Relaxed structures: Ti2FeIn

The outermost plane of In on both faces of a (110) film of Ti2FeIn was replaced by Al, Ga or Cd. The film has 16 atoms in its cell. They relaxed, at the in-plane lattice that an earlier step gave it.

A (110) film of Ti2FeIn, about 8 Å thick (on the ordered crystal's own axes), relaxed in PBEsol (GPAW):
16
Lattice="7.4722 0 0 0 4.0801 0 0 0 19.1172" pbc="T T F"
In 3.736 0 6.227
Ti 1.373 2.04 6.477
Ti 6.1 2.04 6.477
Fe 0 0 6.695
Ti 1.504 0 8.514
Ti 5.968 0 8.514
Fe 0 2.04 8.547
In 3.736 2.04 8.461
Fe 0 0 10.57
Ti 1.504 2.04 10.604
Ti 5.968 2.04 10.604
In 3.736 0 10.656
Fe 0 2.04 12.422
Ti 1.373 0 12.64
Ti 6.1 0 12.64
In 3.736 2.04 12.89

A (110) film of Ti2FeIn, about 8 Å thick (on the ordered crystal's own axes), relaxed in r2SCAN (VASP):
16
Lattice="7.4722 0 0 0 4.0801 0 0 0 19.1172" pbc="T T F"
In 3.736 0 6.146
Ti 1.373 2.04 6.41
Ti 6.099 2.04 6.41
Fe 0 0 6.664
In 3.736 2.04 8.438
Ti 1.501 0 8.493
Ti 5.972 0 8.493
Fe 0 2.04 8.529
Fe 0 0 10.588
Ti 1.501 2.04 10.624
Ti 5.972 2.04 10.624
In 3.736 0 10.679
Fe 0 2.04 12.453
Ti 1.373 0 12.707
Ti 6.099 0 12.707
In 3.736 2.04 12.971

A (110) film of Ti2FeIn, about 8 Å thick (on the ordered crystal's own axes), with Al for the outermost In, relaxed in PBEsol (GPAW):
16
Lattice="7.4722 0 0 0 4.0801 0 0 0 19.6635" pbc="T T F"
Al 3.736 0 6.783
Ti 1.388 2.04 6.783
Ti 6.084 2.04 6.783
Fe 0 0 6.982
In 3.736 2.04 8.729
Ti 1.508 0 8.786
Ti 5.965 0 8.786
Fe 0 2.04 8.814
Fe 0 0 10.85
In 3.736 0 10.934
Ti 1.508 2.04 10.878
Ti 5.965 2.04 10.878
Fe 0 2.04 12.682
Ti 1.388 0 12.88
Ti 6.084 0 12.88
Al 3.736 2.04 12.88

A (110) film of Ti2FeIn, about 8 Å thick (on the ordered crystal's own axes), with Al for the outermost In, relaxed in r2SCAN (VASP):
16
Lattice="7.4722 0 0 0 4.0801 0 0 0 19.6635" pbc="T T F"
Al 3.736 0 6.71
Ti 1.392 2.04 6.705
Ti 6.08 2.04 6.705
Fe 0 0 6.949
In 3.736 2.04 8.696
Ti 1.503 0 8.761
Ti 5.969 0 8.761
Fe 0 2.04 8.797
Fe 0 0 10.867
Ti 1.503 2.04 10.902
Ti 5.969 2.04 10.902
In 3.736 0 10.967
Fe 0 2.04 12.714
Ti 1.392 0 12.959
Ti 6.08 0 12.959
Al 3.736 2.04 12.953

A (110) film of Ti2FeIn, about 8 Å thick (on the ordered crystal's own axes), with Ga for the outermost In, relaxed in PBEsol (GPAW):
16
Lattice="7.4722 0 0 0 4.0801 0 0 0 19.6635" pbc="T T F"
Ga 3.736 0 6.806
Ti 1.393 2.04 6.79
Ti 6.079 2.04 6.79
Fe 0 0 6.987
In 3.736 2.04 8.74
Ti 1.508 0 8.787
Ti 5.964 0 8.787
Fe 0 2.04 8.811
Fe 0 0 10.852
In 3.736 0 10.924
Ti 1.508 2.04 10.876
Ti 5.964 2.04 10.876
Fe 0 2.04 12.677
Ti 1.393 0 12.873
Ti 6.079 0 12.873
Ga 3.736 2.04 12.858

A (110) film of Ti2FeIn, about 8 Å thick (on the ordered crystal's own axes), with Ga for the outermost In, relaxed in r2SCAN (VASP):
16
Lattice="7.4722 0 0 0 4.0801 0 0 0 19.6635" pbc="T T F"
Ga 3.736 0 6.717
Ti 1.4 2.04 6.711
Ti 6.072 2.04 6.711
Fe 0 0 6.956
In 3.736 2.04 8.705
Ti 1.504 0 8.763
Ti 5.968 0 8.763
Fe 0 2.04 8.794
Fe 0 0 10.87
Ti 1.504 2.04 10.901
Ti 5.968 2.04 10.901
In 3.736 0 10.958
Fe 0 2.04 12.708
Ga 3.736 2.04 12.947
Ti 1.4 0 12.953
Ti 6.072 0 12.953

A (110) film of Ti2FeIn, about 8 Å thick (on the ordered crystal's own axes), with Cd for the outermost In, relaxed in PBEsol (GPAW):
16
Lattice="7.4722 0 0 0 4.0801 0 0 0 19.6635" pbc="T T F"
Cd 3.736 0 6.663
Ti 1.361 2.04 6.809
Ti 6.111 2.04 6.809
Fe 0 0 6.991
Ti 1.512 0 8.801
Ti 5.96 0 8.801
Fe 0 2.04 8.824
In 3.736 2.04 8.769
Fe 0 0 10.839
In 3.736 0 10.894
Ti 1.512 2.04 10.863
Ti 5.96 2.04 10.863
Fe 0 2.04 12.673
Ti 1.361 0 12.855
Ti 6.111 0 12.855
Cd 3.736 2.04 13.001

A (110) film of Ti2FeIn, about 8 Å thick (on the ordered crystal's own axes), with Cd for the outermost In, relaxed in r2SCAN (VASP):
16
Lattice="7.4722 0 0 0 4.0801 0 0 0 19.6635" pbc="T T F"
Cd 3.736 0 6.558
Ti 1.36 2.04 6.741
Ti 6.112 2.04 6.741
Fe 0 0 6.963
In 3.736 2.04 8.75
Ti 1.506 0 8.784
Ti 5.966 0 8.784
Fe 0 2.04 8.807
Fe 0 0 10.856
In 3.736 0 10.914
Ti 1.506 2.04 10.88
Ti 5.966 2.04 10.88
Fe 0 2.04 12.701
Ti 1.36 0 12.923
Ti 6.112 0 12.923
Cd 3.736 2.04 13.106
